Relaxed structures: Nb2IrSi2

Films of Nb2IrSi2 with (100) faces were cut to different thicknesses. Each has the bulk's composition, and bare surfaces. Indices refer to the conventional cell of the ordered crystal (P4/mbm). The in-plane lattice was held at the bulk's, and all atoms relaxed.

Nb2IrSi2 (P4/mbm), relaxed in PBEsol:
{"group": "P4/mbm", "cell": {"a": 6.112, "c": 3.982}, "sites": [["Ir", "2b", 0, 0, 0.5], ["Nb", "4g", 0.1666, 0.6666, 0], ["Si", "4h", 0.1349, 0.3651, 0.5]]}

Nb2IrSi2 (P4/mbm), relaxed in r2SCAN+SOC:
{"group": "P4/mbm", "cell": {"a": 6.107, "c": 4.048}, "sites": [["Ir", "2b", 0, 0, 0.5], ["Nb", "4g", 0.1651, 0.6651, 0], ["Si", "4h", 0.1351, 0.3649, 0.5]]}

The (100) surface of Nb2IrSi2 (P4/mbm), 6.1 Å film, relaxed in r2SCAN:
10
Lattice="6.1065 0 0 0 4.051 0 0 0 18.0797" pbc="T T F"
Si 0.958 2.026 6.498
Nb 4.592 0 6.821
Ir 3.13 2.026 7.559
Si 5.472 2.026 8.282
Nb 1.114 0 8.534
Nb 4.167 0 9.546
Si 2.419 2.026 9.798
Ir 0.076 2.026 10.52
Nb 1.539 0 11.259
Si 4.011 2.026 11.582

The (100) surface of Nb2IrSi2 (P4/mbm), 6.1 Å film, relaxed in PBEsol:
10
Lattice="6.1059 0 0 0 3.9929 0 0 0 18.0797" pbc="T T F"
Si 0.942 1.996 6.507
Nb 4.624 0 6.813
Ir 3.127 1.996 7.543
Si 5.464 1.996 8.297
Nb 1.108 0 8.545
Nb 4.161 0 9.535
Si 2.411 1.996 9.782
Ir 0.074 1.996 10.536
Nb 1.571 0 11.267
Si 3.995 1.996 11.572

The (100) surface of Nb2IrSi2 (P4/mbm), 6.1 Å film, relaxed in r2SCAN+SOC:
10
Lattice="6.1067 0 0 0 4.0485 0 0 0 18.0797" pbc="T T F"
Si 0.957 2.024 6.496
Nb 4.593 0 6.819
Ir 3.128 2.024 7.561
Si 5.472 2.024 8.28
Nb 1.116 0 8.532
Nb 4.169 0 9.548
Si 2.419 2.024 9.8
Ir 0.075 2.024 10.519
Nb 1.54 0 11.261
Si 4.01 2.024 11.584

The (100) surface of Nb2IrSi2 (P4/mbm), 9.2 Å film, relaxed in r2SCAN:
15
Lattice="6.1065 0 0 0 4.051 0 0 0 21.1322" pbc="T T F"
Si 0.885 2.026 6.492
Nb 4.575 0 6.781
Ir 3.068 2.026 7.557
Si 5.371 2.026 8.297
Nb 0.975 0 8.448
Nb 4.066 0 9.5
Si 2.227 2.026 9.743
Ir 0 2.026 10.566
Si 3.879 2.026 11.389
Nb 2.041 0 11.632
Nb 5.132 0 12.684
Si 0.735 2.026 12.836
Ir 3.038 2.026 13.575
Nb 1.531 0 14.351
Si 5.221 2.026 14.64

The (100) surface of Nb2IrSi2 (P4/mbm), 9.2 Å film, relaxed in PBEsol:
15
Lattice="6.1059 0 0 0 3.9929 0 0 0 21.1322" pbc="T T F"
Si 0.875 1.996 6.498
Nb 4.608 0 6.781
Ir 3.064 1.996 7.547
Si 5.368 1.996 8.306
Nb 0.984 0 8.473
Nb 4.073 0 9.506
Si 2.23 1.996 9.743
Ir 0 1.996 10.566
Si 3.876 1.996 11.39
Nb 2.032 0 11.626
Nb 5.121 0 12.659
Si 0.738 1.996 12.827
Ir 3.041 1.996 13.585
Nb 1.498 0 14.351
Si 5.231 1.996 14.634

The (100) surface of Nb2IrSi2 (P4/mbm), 9.2 Å film, relaxed in r2SCAN+SOC:
15
Lattice="6.1067 0 0 0 4.0485 0 0 0 21.1322" pbc="T T F"
Si 0.883 2.024 6.491
Nb 4.579 0 6.78
Ir 3.066 2.024 7.558
Si 5.371 2.024 8.296
Nb 0.98 0 8.447
Nb 4.066 0 9.5
Si 2.227 2.024 9.744
Ir 0 2.024 10.566
Si 3.879 2.024 11.388
Nb 2.04 0 11.632
Nb 5.126 0 12.685
Si 0.736 2.024 12.836
Ir 3.04 2.024 13.574
Nb 1.527 0 14.352
Si 5.224 2.024 14.642

The (100) surface of Nb2IrSi2 (P4/mbm), 12.2 Å film, relaxed in r2SCAN:
20
Lattice="6.1065 0 0 0 4.051 0 0 0 24.1847" pbc="T T F"
Si 0.947 2.026 6.481
Nb 4.587 0 6.792
Ir 3.122 2.026 7.576
Si 5.428 2.026 8.293
Nb 1.039 0 8.436
Nb 4.074 0 9.532
Si 2.253 2.026 9.756
Ir 0.029 2.026 10.555
Si 3.911 2.026 11.4
Nb 2.088 0 11.568
Nb 5.142 0 12.617
Si 0.858 2.026 12.785
Ir 3.082 2.026 13.63
Si 5.307 2.026 14.429
Nb 1.021 0 14.652
Nb 4.092 0 15.748
Si 2.375 2.026 15.892
Ir 0.069 2.026 16.609
Nb 1.534 0 17.393
Si 4.001 2.026 17.703

The (100) surface of Nb2IrSi2 (P4/mbm), 12.2 Å film, relaxed in PBEsol:
20
Lattice="6.1059 0 0 0 3.9929 0 0 0 24.1847" pbc="T T F"
Si 0.923 1.996 6.491
Nb 4.629 0 6.785
Ir 3.111 1.996 7.559
Si 5.413 1.996 8.303
Nb 1.036 0 8.461
Nb 4.1 0 9.533
Si 2.256 1.996 9.748
Ir 0.029 1.996 10.555
Si 3.906 1.996 11.394
Nb 2.073 0 11.584
Nb 5.126 0 12.601
Si 0.853 1.996 12.791
Ir 3.082 1.996 13.63
Si 5.309 1.996 14.437
Nb 1.047 0 14.652
Nb 4.088 0 15.724
Si 2.36 1.996 15.882
Ir 0.059 1.996 16.626
Nb 1.576 0 17.4
Si 3.976 1.996 17.694

The (100) surface of Nb2IrSi2 (P4/mbm), 12.2 Å film, relaxed in r2SCAN+SOC:
20
Lattice="6.1067 0 0 0 4.0485 0 0 0 24.1847" pbc="T T F"
Si 0.944 2.024 6.48
Nb 4.592 0 6.791
Ir 3.119 2.024 7.576
Si 5.427 2.024 8.292
Nb 1.043 0 8.435
Nb 4.077 0 9.531
Si 2.253 2.024 9.757
Ir 0.028 2.024 10.554
Si 3.91 2.024 11.4
Nb 2.087 0 11.569
Nb 5.141 0 12.615
Si 0.857 2.024 12.784
Ir 3.081 2.024 13.631
Si 5.307 2.024 14.428
Nb 1.024 0 14.654
Nb 4.096 0 15.75
Si 2.373 2.024 15.893
Ir 0.066 2.024 16.609
Nb 1.538 0 17.394
Si 3.997 2.024 17.705
